Relaxed structures: Rh3AuZn4

In Rh3AuZn4, one Zn atom in 16 (next to 4 Au and 4 Rh) was replaced by Li, Al or Ni. All runs used one cell of 32 atoms, in which the atoms and the lattice relaxed.

Rh3AuZn4 (Pmmm), relaxed in r2SCAN:
{"group": "Pmmm", "cell": {"a": 3.115, "b": 4.205, "c": 8.41}, "sites": [["Au", "1c", 0, 0, 0.5], ["Rh", "1a", 0, 0, 0], ["Rh", "2r", 0, 0.5, 0.2539], ["Zn", "1f", 0.5, 0.5, 0], ["Zn", "1h", 0.5, 0.5, 0.5], ["Zn", "2s", 0.5, 0, 0.2383]]}

Rh3AuZn4 (Pmmm), relaxed in PBEsol:
{"group": "Pmmm", "cell": {"a": 3.103, "b": 4.185, "c": 8.367}, "sites": [["Au", "1c", 0, 0, 0.5], ["Rh", "1a", 0, 0, 0], ["Rh", "2r", 0, 0.5, 0.2536], ["Zn", "1f", 0.5, 0.5, 0], ["Zn", "1h", 0.5, 0.5, 0.5], ["Zn", "2s", 0.5, 0, 0.2391]]}

Rh3AuZn4 (Pmmm), relaxed in r2SCAN+rVV10:
{"group": "Pmmm", "cell": {"a": 3.101, "b": 4.189, "c": 8.377}, "sites": [["Au", "1c", 0, 0, 0.5], ["Rh", "1a", 0, 0, 0], ["Rh", "2r", 0, 0.5, 0.2538], ["Zn", "1f", 0.5, 0.5, 0], ["Zn", "1h", 0.5, 0.5, 0.5], ["Zn", "2s", 0.5, 0, 0.2387]]}

Rh3AuZn4 (Pmmm), relaxed in HSE06:
{"group": "Pmmm", "cell": {"a": 3.117, "b": 4.222, "c": 8.444}, "sites": [["Au", "1c", 0, 0, 0.5], ["Rh", "1a", 0, 0, 0], ["Rh", "2r", 0, 0.5, 0.2547], ["Zn", "1f", 0.5, 0.5, 0], ["Zn", "1h", 0.5, 0.5, 0.5], ["Zn", "2s", 0.5, 0, 0.2374]]}

Rh3AuZn4 (Pmmm), relaxed in HISS:
{"group": "Pmmm", "cell": {"a": 3.102, "b": 4.208, "c": 8.417}, "sites": [["Au", "1c", 0, 0, 0.5], ["Rh", "1a", 0, 0, 0], ["Rh", "2r", 0, 0.5, 0.2547], ["Zn", "1f", 0.5, 0.5, 0], ["Zn", "1h", 0.5, 0.5, 0.5], ["Zn", "2s", 0.5, 0, 0.2373]]}

Li substituting for Zn (next to 4 Au and 4 Rh) in Rh3AuZn4 (Pmmm), 1 in 16, relaxed in r2SCAN:
{"group": "Fmmm", "cell": {"a": 8.383, "b": 12.416, "c": 16.825}, "sites": [["Au", "16o", 0.2461, 0.1231, 0.5], ["Li", "4b", 0, 0, 0.5], ["Rh", "16k", 0.25, 0.1248, 0.25], ["Rh", "16m", 0, 0.1243, 0.1233], ["Rh", "16m", 0, 0.1265, 0.3759], ["Zn", "4a", 0, 0, 0], ["Zn", "8c", 0, 0.25, 0.25], ["Zn", "8h", 0, 0.25, 0], ["Zn", "8i", 0, 0, 0.2501], ["Zn", "16j", 0.25, 0.25, 0.1301], ["Zn", "16n", 0.2472, 0, 0.3702]]}

Li substituting for Zn (next to 4 Au and 4 Rh) in Rh3AuZn4 (Pmmm), 1 in 16, relaxed in PBEsol:
{"group": "Fmmm", "cell": {"a": 8.345, "b": 12.364, "c": 16.739}, "sites": [["Au", "16o", 0.2461, 0.1231, 0.5], ["Li", "4b", 0, 0, 0.5], ["Rh", "16k", 0.25, 0.1248, 0.25], ["Rh", "16m", 0, 0.1243, 0.1234], ["Rh", "16m", 0, 0.1265, 0.3758], ["Zn", "4a", 0, 0, 0], ["Zn", "8c", 0, 0.25, 0.25], ["Zn", "8h", 0, 0.2498, 0], ["Zn", "8i", 0, 0, 0.2502], ["Zn", "16j", 0.25, 0.25, 0.1297], ["Zn", "16n", 0.2472, 0, 0.3706]]}

Li substituting for Zn (next to 4 Au and 4 Rh) in Rh3AuZn4 (Pmmm), 1 in 16, relaxed in r2SCAN+rVV10:
{"group": "Fmmm", "cell": {"a": 8.353, "b": 12.357, "c": 16.758}, "sites": [["Au", "16o", 0.246, 0.1231, 0.5], ["Li", "4b", 0, 0, 0.5], ["Rh", "16k", 0.25, 0.1248, 0.25], ["Rh", "16m", 0, 0.1243, 0.1234], ["Rh", "16m", 0, 0.1264, 0.3759], ["Zn", "4a", 0, 0, 0], ["Zn", "8c", 0, 0.25, 0.25], ["Zn", "8h", 0, 0.2498, 0], ["Zn", "8i", 0, 0, 0.2502], ["Zn", "16j", 0.25, 0.25, 0.1299], ["Zn", "16n", 0.2473, 0, 0.3704]]}

Li substituting for Zn (next to 4 Au and 4 Rh) in Rh3AuZn4 (Pmmm), 1 in 16, relaxed in HSE06:
{"group": "Fmmm", "cell": {"a": 8.419, "b": 12.416, "c": 16.894}, "sites": [["Au", "16o", 0.2459, 0.123, 0.5], ["Li", "4b", 0, 0, 0.5], ["Rh", "16k", 0.25, 0.1249, 0.25], ["Rh", "16m", 0, 0.1243, 0.123], ["Rh", "16m", 0, 0.1262, 0.3765], ["Zn", "4a", 0, 0, 0], ["Zn", "8c", 0, 0.25, 0.25], ["Zn", "8h", 0, 0.2498, 0], ["Zn", "8i", 0, 0, 0.2502], ["Zn", "16j", 0.25, 0.25, 0.1304], ["Zn", "16n", 0.2475, 0, 0.3697]]}

Al substituting for Zn (next to 4 Au and 4 Rh) in Rh3AuZn4 (Pmmm), 1 in 16, relaxed in r2SCAN:
{"group": "Fmmm", "cell": {"a": 8.425, "b": 12.449, "c": 16.818}, "sites": [["Al", "4b", 0, 0, 0.5], ["Au", "16o", 0.25, 0.1249, 0], ["Rh", "16k", 0.25, 0.1251, 0.25], ["Rh", "16m", 0, 0.1224, 0.3791], ["Rh", "16m", 0, 0.1259, 0.1225], ["Zn", "4a", 0, 0, 0], ["Zn", "8c", 0, 0.25, 0.25], ["Zn", "8h", 0, 0.2498, 0], ["Zn", "8i", 0, 0, 0.2498], ["Zn", "16j", 0.25, 0.25, 0.1312], ["Zn", "16n", 0.2479, 0, 0.1313]]}

Al substituting for Zn (next to 4 Au and 4 Rh) in Rh3AuZn4 (Pmmm), 1 in 16, relaxed in PBEsol:
{"group": "Fmmm", "cell": {"a": 8.386, "b": 12.401, "c": 16.734}, "sites": [["Al", "4b", 0, 0, 0.5], ["Au", "16o", 0.2499, 0.125, 0], ["Rh", "16k", 0.25, 0.1251, 0.25], ["Rh", "16m", 0, 0.1226, 0.3787], ["Rh", "16m", 0, 0.1259, 0.1227], ["Zn", "4a", 0, 0, 0], ["Zn", "8c", 0, 0.25, 0.25], ["Zn", "8h", 0, 0.2499, 0], ["Zn", "8i", 0, 0, 0.2498], ["Zn", "16j", 0.25, 0.25, 0.1308], ["Zn", "16n", 0.2479, 0, 0.1309]]}

Al substituting for Zn (next to 4 Au and 4 Rh) in Rh3AuZn4 (Pmmm), 1 in 16, relaxed in r2SCAN+rVV10:
{"group": "Fmmm", "cell": {"a": 8.394, "b": 12.393, "c": 16.752}, "sites": [["Al", "4b", 0, 0, 0.5], ["Au", "16o", 0.2499, 0.1249, 0], ["Rh", "16k", 0.25, 0.1251, 0.25], ["Rh", "16m", 0, 0.1226, 0.3788], ["Rh", "16m", 0, 0.1259, 0.1226], ["Zn", "4a", 0, 0, 0], ["Zn", "8c", 0, 0.25, 0.25], ["Zn", "8h", 0, 0.2498, 0], ["Zn", "8i", 0, 0, 0.2498], ["Zn", "16j", 0.25, 0.25, 0.131], ["Zn", "16n", 0.248, 0, 0.1311]]}

Al substituting for Zn (next to 4 Au and 4 Rh) in Rh3AuZn4 (Pmmm), 1 in 16, relaxed in HSE06:
{"group": "Fmmm", "cell": {"a": 8.466, "b": 12.444, "c": 16.881}, "sites": [["Al", "4b", 0, 0, 0.5], ["Au", "16o", 0.2496, 0.1247, 0.5], ["Rh", "16k", 0.25, 0.1251, 0.25], ["Rh", "16m", 0, 0.1219, 0.3803], ["Rh", "16m", 0, 0.1259, 0.1221], ["Zn", "4a", 0, 0, 0], ["Zn", "8c", 0, 0.25, 0.25], ["Zn", "8h", 0, 0.2491, 0], ["Zn", "8i", 0, 0, 0.2501], ["Zn", "16j", 0.25, 0.25, 0.1316], ["Zn", "16n", 0.2476, 0, 0.1319]]}

Ni substituting for Zn (next to 4 Au and 4 Rh) in Rh3AuZn4 (Pmmm), 1 in 16, relaxed in r2SCAN:
{"group": "Fmmm", "cell": {"a": 8.392, "b": 12.395, "c": 16.844}, "sites": [["Au", "16o", 0.2476, 0.1238, 0.5], ["Ni", "4b", 0, 0, 0.5], ["Rh", "16k", 0.25, 0.1252, 0.25], ["Rh", "16m", 0, 0.1231, 0.3765], ["Rh", "16m", 0, 0.1251, 0.123], ["Zn", "4a", 0, 0, 0], ["Zn", "8c", 0, 0.25, 0.25], ["Zn", "8h", 0, 0.2494, 0.5], ["Zn", "8i", 0, 0, 0.2491], ["Zn", "16j", 0.25, 0.25, 0.1302], ["Zn", "16n", 0.2494, 0, 0.3701]]}

Ni substituting for Zn (next to 4 Au and 4 Rh) in Rh3AuZn4 (Pmmm), 1 in 16, relaxed in PBEsol:
{"group": "Fmmm", "cell": {"a": 8.355, "b": 12.344, "c": 16.757}, "sites": [["Au", "16o", 0.2476, 0.1239, 0.5], ["Ni", "4b", 0, 0, 0.5], ["Rh", "16k", 0.25, 0.1252, 0.25], ["Rh", "16m", 0, 0.1232, 0.3764], ["Rh", "16m", 0, 0.1251, 0.1232], ["Zn", "4a", 0, 0, 0], ["Zn", "8c", 0, 0.25, 0.25], ["Zn", "8h", 0, 0.2496, 0.5], ["Zn", "8i", 0, 0, 0.2492], ["Zn", "16j", 0.25, 0.25, 0.1298], ["Zn", "16n", 0.2494, 0, 0.3705]]}

Ni substituting for Zn (next to 4 Au and 4 Rh) in Rh3AuZn4 (Pmmm), 1 in 16, relaxed in r2SCAN+rVV10:
{"group": "Fmmm", "cell": {"a": 8.362, "b": 12.338, "c": 16.776}, "sites": [["Au", "16o", 0.2477, 0.1238, 0.5], ["Ni", "4b", 0, 0, 0.5], ["Rh", "16k", 0.25, 0.1252, 0.25], ["Rh", "16m", 0, 0.1232, 0.3765], ["Rh", "16m", 0, 0.1251, 0.1231], ["Zn", "4a", 0, 0, 0], ["Zn", "8c", 0, 0.25, 0.25], ["Zn", "8h", 0, 0.2495, 0.5], ["Zn", "8i", 0, 0, 0.2492], ["Zn", "16j", 0.25, 0.25, 0.13], ["Zn", "16n", 0.2494, 0, 0.3703]]}

Ni substituting for Zn (next to 4 Au and 4 Rh) in Rh3AuZn4 (Pmmm), 1 in 16, relaxed in HSE06:
{"group": "Fmmm", "cell": {"a": 8.431, "b": 12.383, "c": 16.92}, "sites": [["Au", "16o", 0.2484, 0.1239, 0.5], ["Ni", "4b", 0, 0, 0.5], ["Rh", "16k", 0.25, 0.1251, 0.25], ["Rh", "16m", 0, 0.1224, 0.3774], ["Rh", "16m", 0, 0.1252, 0.1226], ["Zn", "4a", 0, 0, 0], ["Zn", "8c", 0, 0.25, 0.25], ["Zn", "8h", 0, 0.249, 0.5], ["Zn", "8i", 0, 0, 0.2491], ["Zn", "16j", 0.25, 0.25, 0.1307], ["Zn", "16n", 0.2497, 0, 0.3697]]}

Ni substituting for Zn (next to 4 Au and 4 Rh) in Rh3AuZn4 (Pmmm), 1 in 16, relaxed in HISS:
{"group": "Fmmm", "cell": {"a": 8.408, "b": 12.32, "c": 16.867}, "sites": [["Au", "16o", 0.2491, 0.1241, 0.5], ["Ni", "4b", 0, 0, 0.5], ["Rh", "16k", 0.25, 0.1251, 0.25], ["Rh", "16m", 0, 0.1223, 0.3773], ["Rh", "16m", 0, 0.1253, 0.1226], ["Zn", "4a", 0, 0, 0], ["Zn", "8c", 0, 0.25, 0.25], ["Zn", "8h", 0, 0.2485, 0.5], ["Zn", "8i", 0, 0, 0.2491], ["Zn", "16j", 0.25, 0.25, 0.1308], ["Zn", "16n", 0.2498, 0, 0.3697]]}
